Orthorhombic Ti6W3Ni2Pd from first principles

This crystal was built from Ti2WNi (Fm-3m) by replacing 33.3% of the Ni by Pd in an ordered pattern.

Method
r2SCAN: meta-GGA DFT, gave the structure
HSE06: hybrid DFT, relaxed for itself
PBEsol: plane-wave DFT, relaxed for itself

Computing times, on virtual CPUs of a shared Intel Xeon server
Method | k-points | One run
r2SCAN | 8×8×8 | 2.6 min on 2 CPUs
PBEsol | 8×8×8 | 3.1 min on 1 CPU
r2SCAN+rVV10 | 8×8×8 | 1.8 min on 2 CPUs
HSE06 | 8×8×8 | 91 s on 16 CPUs
HSEsol | 8×8×8 | 99 s on 16 CPUs
One run is the wall time to compute the 12-atom cell from scratch, at fixed geometry with those k-points, plus any analysis of its bands, orbitals and charges, which differs between methods.

The properties listed below are for a state with no moment on Ni. HSE06 tends to make a metal's bands too wide and its moments too large, so a GGA is often nearer to measurement. The density of states is a broadened average over interpolated bands, and can be 20% or more from the value at the Fermi level itself.

Structure
data_Ti6W3Ni2Pd
_symmetry_space_group_name_H-M 'Immm'
_symmetry_Int_Tables_number 71
_cell_length_a 4.379
_cell_length_b 6.196
_cell_length_c 13.129
_cell_angle_alpha 90
_cell_angle_beta 90
_cell_angle_gamma 90
loop_
_atom_site_label
_atom_site_fract_x
_atom_site_fract_y
_atom_site_fract_z
Ti1 0.5 0.244 0
Ti2 0 0.2472 0.169
Pd1 0 0.5 0
Ni1 0.5 0 0.1669
W1 0 0 0
W2 0 0 0.3327

Stability
At 0 K, r2SCAN finds no imaginary vibration at the zone centre, though the machine-learned potential SevenNet-l3i5 finds a vibration that is very soft or unstable.

Properties
Property | r2SCAN | HSE06 | PBEsol
Formation energy (eV/atom) | −0.201 | −0.162 | −0.231
Volume per atom (Å³) | 14.84 | 14.77 | 14.53
Bulk modulus (GPa) | n/a | n/a | 192
Density of states within 0.4 eV of E_F (states/eV per atom) | 0.59 | 0.39 | 0.66
Shear modulus (GPa) | n/a | n/a | 84
Debye temperature from elasticity (K) | n/a | n/a | 394

It has no band gap in r2SCAN. It has none in HSE06 or HSEsol either. The force field EAM disagrees on the shear modulus, giving 50 GPa.